Relaxed structures: In2Al2BAs5

Films of In2Al2BAs5 with (11-20) faces were cut to different thicknesses. Each has the bulk's composition, and bare surfaces. Indices refer to the conventional cell of the ordered crystal (R3m). The in-plane lattice was held at the bulk's, and all atoms relaxed.

The (11-20) surface of In2Al2BAs5 (R3m), 4.0 Å film, relaxed in r2SCAN:
20
Lattice="16.7839 -0.0037 0 -0.963 6.9019 0 0 0 15.0043" pbc="T T F"
As 13.564 0.425 5.989
As -0.127 3.577 6.056
As 9.43 4.283 6.28
As 2.825 6.376 6.404
In 15.822 1.294 7.051
As 6.251 1.784 7.112
Al 1.975 4.222 7.115
In 11.738 5.164 7.214
B 4.615 6.742 7.291
Al 8.574 2.352 7.474
Al 8.093 5.802 7.53
B 5.097 3.291 7.714
In 12.219 1.713 7.791
Al 2.456 0.771 7.889
As 5.77 5.235 7.892
In 15.341 4.745 7.953
As 3.307 2.925 8.601
As 9.912 0.832 8.724
As 0.354 0.126 8.948
As 13.082 3.876 9.015

The (11-20) surface of In2Al2BAs5 (R3m), 4.0 Å film, relaxed in PBEsol:
20
Lattice="16.7522 0.0009 0 -0.9592 6.8753 0 0 0 15.0043" pbc="T T F"
As 13.546 0.427 5.993
As -0.109 3.531 6.046
As 9.415 4.286 6.255
As 2.832 6.348 6.363
In 15.789 1.284 7.09
As 6.228 1.778 7.101
Al 1.973 4.209 7.144
In 11.707 5.158 7.23
B 4.601 6.717 7.286
Al 8.554 2.363 7.476
Al 8.075 5.8 7.529
B 5.08 3.279 7.718
In 12.187 1.721 7.775
Al 2.453 0.771 7.86
In 15.31 4.722 7.914
As 5.748 5.215 7.904
As 3.312 2.91 8.641
As 9.894 0.849 8.75
As 0.371 0.093 8.959
As 13.067 3.864 9.012

The (11-20) surface of In2Al2BAs5 (R3m), 6.0 Å film, relaxed in r2SCAN:
30
Lattice="16.7839 -0.0037 0 -0.963 6.9019 0 0 0 17.0085" pbc="T T F"
As 13.324 0.753 6.011
As -0.226 3.709 6.056
As 9.091 4.677 6.258
As 2.883 6.298 6.338
In 15.834 1.277 6.642
In 11.647 5.244 6.676
Al 2.027 4.116 6.864
Al 8.653 2.468 7.029
As 6.258 1.788 7.251
B 4.43 6.684 7.638
As 0.429 0.08 8.504
Al 2.964 0.188 8.504
As 9.932 0.999 8.504
In 12.594 1.416 8.504
As 3.206 2.707 8.504
B 5.204 3.201 8.504
As 13.056 4.002 8.504
In 15.712 4.415 8.504
As 5.779 5.242 8.504
Al 8.249 5.475 8.504
B 4.43 6.684 9.371
As 6.258 1.788 9.757
Al 8.653 2.468 9.98
Al 2.027 4.116 10.144
In 11.647 5.244 10.332
In 15.834 1.277 10.366
As 2.883 6.298 10.671
As 9.091 4.677 10.75
As 13.324 0.753 10.997
As -0.226 3.709 10.953

The (11-20) surface of In2Al2BAs5 (R3m), 6.0 Å film, relaxed in PBEsol:
30
Lattice="16.7522 0.0009 0 -0.9592 6.8753 0 0 0 17.0085" pbc="T T F"
As 13.297 0.77 6.015
As -0.245 3.707 6.053
As 9.066 4.682 6.245
As 2.896 6.271 6.317
In 15.798 1.286 6.677
In 11.617 5.244 6.703
Al 2.008 4.103 6.892
Al 8.637 2.469 7.042
As 6.232 1.773 7.248
B 4.429 6.652 7.629
As 0.459 0.08 8.504
Al 3.001 0.154 8.504
As 9.925 0.984 8.504
In 12.581 1.405 8.504
As 3.203 2.673 8.504
B 5.19 3.179 8.504
As 13.041 3.99 8.504
In 15.697 4.394 8.504
As 5.761 5.218 8.504
Al 8.241 5.434 8.504
B 4.429 6.652 9.38
As 6.232 1.773 9.76
Al 8.637 2.469 9.967
Al 2.008 4.103 10.116
In 15.798 1.286 10.332
In 11.617 5.244 10.305
As 2.896 6.271 10.692
As 9.066 4.682 10.763
As 13.297 0.77 10.994
As -0.245 3.707 10.956

The (11-20) surface of In2Al2BAs5 (R3m), 8.0 Å film, relaxed in r2SCAN:
40
Lattice="16.7839 -0.0037 0 -0.963 6.9019 0 0 0 19.0128" pbc="T T F"
As 13.285 0.732 5.89
As -0.067 3.628 5.943
As 8.977 4.698 6.259
As 2.959 6.314 6.391
In 15.764 1.282 6.624
In 11.501 5.299 6.749
Al 2.128 4.071 6.925
As 6.077 1.87 6.956
Al 8.417 2.527 7.185
B 4.699 6.717 7.352
In 15.639 4.42 8.231
In 12.423 1.531 8.276
Al 2.787 0.345 8.367
Al 8.223 5.663 8.399
As 0.346 0.058 8.477
As 13.017 4.059 8.472
As 9.791 1.15 8.592
As 3.272 2.746 8.606
B 5.345 3.001 8.646
As 5.716 5.421 8.602
As 6.197 1.971 10.411
As 9.309 4.601 10.42
As 2.791 6.197 10.407
B 4.863 6.452 10.367
As 13.498 0.608 10.54
As -0.136 3.509 10.536
Al 8.705 2.212 10.613
Al 2.305 3.796 10.645
In 11.941 4.982 10.737
In 16.12 0.969 10.782
B 5.18 3.267 11.66
Al 7.935 5.978 11.828
Al 2.609 0.62 12.088
As 5.596 5.321 12.057
In 11.983 1.848 12.264
In 15.283 4.733 12.389
As 3.44 2.863 12.622
As 9.458 1.247 12.754
As 0.415 0.177 13.069
As 12.803 4.183 13.123

The (11-20) surface of In2Al2BAs5 (R3m), 8.0 Å film, relaxed in PBEsol:
40
Lattice="16.7522 0.0009 0 -0.9592 6.8753 0 0 0 19.0128" pbc="T T F"
As 13.254 0.735 5.892
As -0.076 3.625 5.935
As 8.961 4.674 6.239
As 2.971 6.308 6.376
In 15.72 1.297 6.653
In 11.472 5.289 6.781
As 6.057 1.851 7.005
Al 2.107 4.079 6.957
Al 8.402 2.529 7.247
B 4.686 6.681 7.391
In 15.615 4.412 8.223
In 12.412 1.516 8.279
Al 2.79 0.344 8.358
Al 8.214 5.616 8.392
As 0.344 0.067 8.49
As 13.002 4.041 8.48
As 9.793 1.121 8.616
As 3.273 2.741 8.618
As 5.704 5.376 8.615
B 5.334 3.023 8.669
B 4.854 6.461 10.344
As 6.184 1.938 10.398
As 9.313 4.558 10.397
As 2.794 6.178 10.394
As 13.481 0.604 10.533
As -0.136 3.505 10.523
Al 8.693 2.178 10.621
Al 2.31 3.782 10.655
In 11.932 4.954 10.734
In 16.094 0.974 10.79
B 5.166 3.243 11.622
Al 7.922 5.966 11.766
As 5.577 5.289 12.008
Al 2.586 0.641 12.056
In 11.951 1.851 12.232
In 15.241 4.735 12.36
As 3.451 2.87 12.637
As 9.441 1.237 12.774
As 0.404 0.187 13.077
As 12.775 4.172 13.121
